Crystal record: VSnTe4 (P-3m1)

VSnTe4 was built from VSnSe4 (P-3m1; itself made from SnSe2 by substitution) by replacing Se by Te.

VASP relaxed the cell in PBE+D3(BJ), with PBE PAW potentials (V_sv, Sn_d, Te), a 500 eV cutoff, Gaussian smearing of 0.1 eV. That geometry also served for r2SCAN (VASP).

Computing times, on virtual CPUs of a shared server
Method | k-points | One run
PBE+D3(BJ) (VASP) | 9×9×1 | 3.4 min on 6 CPUs
r2SCAN (VASP) | 9×9×1 | 34 min on 6 CPUs
One run is the wall time to compute the 12-atom cell from scratch, at fixed geometry with those k-points, plus any analysis of its bands, orbitals and charges, which differs between methods.

A machine-learned potential finds that this structure, once disturbed, distorts and gains at least 16 meV per atom. The density of states is a broadened average over interpolated bands, and can be 20% or more from the value at the Fermi level itself. The spins were started parallel, and another order may lie lower.

The crystal is trigonal (P-3m1). Its primitive cell in fractional coordinates:
a, b, c = 3.88, 3.88, 25.077 Å; α, β, γ = 90°, 90°, 120°
V 0 0 0.8814
V 0 0 0.1186
Te 0.6667 0.3333 0.8192
Te 0.3333 0.6667 0.7058
Te 0.6667 0.3333 0.0561
Te 0.3333 0.6667 0.9439
Te 0.6667 0.3333 0.2942
Te 0.3333 0.6667 0.1808
Te 0.6667 0.3333 0.5527
Te 0.3333 0.6667 0.4473
Sn 0 0 0.6306
Sn 0 0 0.3694

Formation energy (eV/atom): PBE+D3(BJ) gives −0.148
Spin moment per atom (μB): PBE+D3(BJ) gives 0.23, r2SCAN gives 0.24
Volume per atom (Å³): PBE+D3(BJ) gives 27.24
Density of states within 0.4 eV of E_F (states/eV per atom): PBE+D3(BJ) gives 0.75, r2SCAN gives 0.69

It has no band gap in PBE+D3(BJ), and the states at the Fermi level are mainly V d and Te p. Local-orbital LDA in the program CP2K has no result, as it didn't converge within the allowed steps.